Crystal record: K6PbNiO5 (P-1)

The starting structure is that of K6Pb2O5 (P-1), with the Pb on one of its sites replaced by Ni.

VASP relaxed the atoms and the lattice in PBE+U, with PBE PAW potentials (O, K_sv, Ni_pv, Pb_d), a 520 eV cutoff, Gaussian smearing of 0.05 eV, U = 6.2 eV on Ni d and 4×3×2 k-points along the computed cell's own vectors. r2SCAN was run once at that geometry, with no U, from the same starting spins. The spins are collinear and spin–orbit coupling is left out, so no moment has an orbital part. An atom's moment is the part within a sphere round it, so the atoms' moments needn't add up to the cell's. In a test, such moments on V to Ni lay typically 0.2 to 0.4 μB from measured ordered moments. In a test, a search of spin orders like the one below ended with antiparallel spins for three in four known antiferromagnets, and with parallel ones for seven in eight ferromagnets.

Computing times, on virtual CPUs of a shared Intel Xeon server
Method | k-points | Work | Runs | Total CPU time
PBE+U (VASP) | 4×3×2 | 1 cell of 26 atoms, relaxed | 4 | 5.9 h
r2SCAN (VASP) | 4×3×2 | 1 cell of 26 atoms, fixed geometry | 1 | 2.8 h
A total includes any relaxation, mostly from another method's geometry, and further runs for band edges, spin states, other properties or references, whose cells and meshes can differ.

The PBE+U formation energy is against the pure elements, each relaxed by the same method but with no U on Ni. It includes the fitted corrections of Wang et al. (2021) that the Materials Project uses: −0.687 eV for each O and −2.541 eV for each Ni. In a test on known compounds, such values lay typically 0.05 eV per atom from measured enthalpies, and over 0.18 in one case of ten. It doesn't show whether the crystal is stable against other compounds.

The crystal is triclinic (P-1). Its 26-atom cell in extended XYZ format, in Å:
26
Lattice="6.3991 0.0448 -0.053 0.3473 7.6378 0.0562 1.1866 2.4749 12.2471" pbc="T T T"
O 4.8 7.812 3.018
O 3.133 2.346 9.233
O 3.481 1.942 0.314
O 4.452 8.215 11.936
O 5.573 6.57 5.857
O 2.36 3.588 6.393
O 4.445 3.51 3.039
O 3.488 6.647 9.211
O 1.082 6.014 3.273
O 6.851 4.143 8.977
K 3.383 5.515 4.524
K 4.55 4.643 7.727
K 6.555 4.063 4.765
K 1.378 6.094 7.485
K 2.492 7.575 1.57
K 5.441 2.582 10.68
K 2.312 4.021 1.528
K 5.62 6.137 10.723
K 5.41 5.653 1.504
K 2.523 4.504 10.746
K 3.194 1.828 4.606
K 4.739 8.33 7.644
Ni 6.2 7.047 4.156
Ni 1.733 3.111 8.095
Pb 5.159 1.921 1.714
Pb 2.774 8.237 10.536

Spin moments in μB, in the same order of atoms:
PBE+U: 0.05 0.05 0.00 0.00 0.08 0.08 0.00 0.00 0.09 0.09 0.00 0.00 0.00 0.00 0.00 0.00 0.00 0.00 0.00 0.00 0.00 0.00 1.69 1.69 0.00 0.00
r2SCAN: 0.09 0.09 0.00 0.00 0.16 0.16 0.00 0.00 0.17 0.17 0.00 0.00 0.00 0.00 0.00 0.00 0.00 0.00 0.00 0.00 0.00 0.00 1.51 1.51 0.00 0.00

Property | Method and value
Net spin moment of the 26-atom cell | PBE+U gives 4.00 μB, r2SCAN gives 4.01 μB
Formation energy | PBE+U gives −1.403 eV/atom
Volume | PBE+U gives 23.00 Å³ per atom

In PBE+U the state given has parallel spins, and a gap at the computed k-points. Its spins started with sizes of 3 μB on Ni. The crystal was first relaxed from a start with parallel spins, and one other pattern of signs was then tried at that geometry. The first state is the one given. The other had antiparallel spins that cancel, and lay within 1 meV per atom of Ni of it, above or below. So small a difference leaves the true order open. The relaxation kept the symmetry of the atoms and their starting spins. Any distortions of under 0.02 Å were then averaged out.